Relaxed structures: AlIn2P2As

In AlIn2P2As, one As atom in 5 was replaced by Si, S or Ge. All runs used one cell of 30 atoms, in which the atoms and the lattice relaxed.

Si substituting for As in AlIn2P2As (I-4m2), 1 in 5, relaxed in PBEsol (VASP):
{"group": "I-4", "cell": {"a": 9.112, "c": 17.628}, "sites": [["Al", "2a", 0, 0, 0], ["Al", "8g", 0.0999, 0.7003, 0.4997], ["As", "8g", 0.1015, 0.1991, 0.7507], ["In", "4e", 0, 0, 0.3419], ["In", "8g", 0.0966, 0.6934, 0.1588], ["In", "8g", 0.1006, 0.7001, 0.8418], ["P", "4f", 0, 0.5, 0.5721], ["P", "8g", 0.0996, 0.1997, 0.0719], ["P", "8g", 0.1009, 0.2, 0.428], ["Si", "2c", 0, 0.5, 0.25]]}

S substituting for As in AlIn2P2As (I-4m2), 1 in 5, relaxed in PBEsol (VASP):
{"group": "I-4", "cell": {"a": 9.128, "c": 17.539}, "sites": [["Al", "2a", 0, 0, 0], ["Al", "8g", 0.1007, 0.7005, 0.5009], ["As", "8g", 0.1068, 0.1999, 0.7496], ["In", "4e", 0, 0, 0.3405], ["In", "8g", 0.0951, 0.702, 0.8415], ["In", "8g", 0.0992, 0.698, 0.1562], ["P", "4f", 0, 0.5, 0.5721], ["P", "8g", 0.0975, 0.1992, 0.4279], ["P", "8g", 0.1013, 0.2001, 0.0718], ["S", "2c", 0, 0.5, 0.25]]}

Ge substituting for As in AlIn2P2As (I-4m2), 1 in 5, relaxed in PBEsol (VASP):
{"group": "I-4", "cell": {"a": 9.12, "c": 17.648}, "sites": [["Al", "2a", 0, 0, 0], ["Al", "8g", 0.0995, 0.7002, 0.4997], ["As", "8g", 0.1011, 0.199, 0.7507], ["Ge", "2c", 0, 0.5, 0.25], ["In", "4e", 0, 0, 0.3418], ["In", "8g", 0.0975, 0.6958, 0.1576], ["In", "8g", 0.1007, 0.7, 0.8416], ["P", "4f", 0, 0.5, 0.5722], ["P", "8g", 0.1005, 0.1993, 0.0716], ["P", "8g", 0.101, 0.1994, 0.4282]]}
